Trigonal Ba2Sr2IrS6 from first principles

Ba2Sr2IrS6 was built from Ba4IrO6 (R-3c) by replacing O by S, then replacing 50% of the Ba by Sr in an ordered pattern.

Structure relaxed by r2SCAN in the program VASP. Relaxed separately: PBEsol (VASP), the machine-learned potential MACE-MPA-0 and LAK (VASP).

Computing times, on virtual CPUs of a shared Intel Xeon server
Method | k-points | One run
r2SCAN (VASP) | 4×4×4 | 3.2 min on 16 CPUs
PBEsol (VASP) | 4×4×4 | 2.8 min on 12 CPUs
MN12-L (VASP) | 4×4×4 | 26 min on 12 CPUs
LAK (VASP) | 4×4×4 | 3.8 min on 16 CPUs
HSE06 (VASP) | 2×2×2 | 6.4 min on 16 CPUs
MACE-MPA-0 | n/a | under 1 s on 1 CPU
One run is the wall time to compute the 22-atom cell from scratch, at fixed geometry with those k-points, plus any analysis of its bands, orbitals and charges, which differs between methods.

The formation energy's elemental references include the S8 molecule. Optical values are for the mean permittivity over polarisations, from direct transitions, broadened by 0.1 eV or more, and lack excitons, local fields and phonons. They have a k-mesh of their own (6×6×6), which can leave them a few per cent off. In tests on transparent crystals, the index at 589 nm was typically 11% too high in PBEsol and 6% too high in r2SCAN. In tests on known crystals, the index and extinction at 193 nm were typically 0.1 off, and at times 0.6.

{"space_group": "R32 (No. 155, hexagonal axes)", "abc_angstrom": [11.616, 11.616, 14.469], "angles": [90, 90, 120], "sites": [["S", "18f", 0.03, 0.1839, 0.1557], ["S", "18f", 0.1859, 0.1583, 0.3498], ["Ba", "3a", 0, 0, 0], ["Sr", "3b", 0, 0, 0.5], ["Ba", "9d", 0, 0.3731, 0], ["Sr", "9e", 0, 0.6229, 0.5], ["Ir", "6c", 0, 0, 0.2533]]}

Property | r2SCAN | PBEsol | MACE-MPA-0 | LAK
Formation energy (eV/atom) | −1.792 | −1.604 | −1.536 | −1.792
Volume per atom (Å³) | 25.62 | 24.50 | 26.54 | 26.43
Reflectance at 589 nm (%) | 20.7 | 26.5 | n/a | 18.5
Refractive index at 589 nm | 2.67 | 3.07 | n/a | 2.51
Extinction coefficient at 193 nm | 1.44 | 1.69 | n/a | 1.32
Bulk modulus (GPa) | n/a | n/a | 24 | n/a

It has no band gap in r2SCAN.

At 0 K, MACE-MPA-0 finds no imaginary vibration at the zone centre. Its r2SCAN energy of mixing from Ba4IrS6 and Sr4IrS6 in the R-3c structure is +15 meV/atom.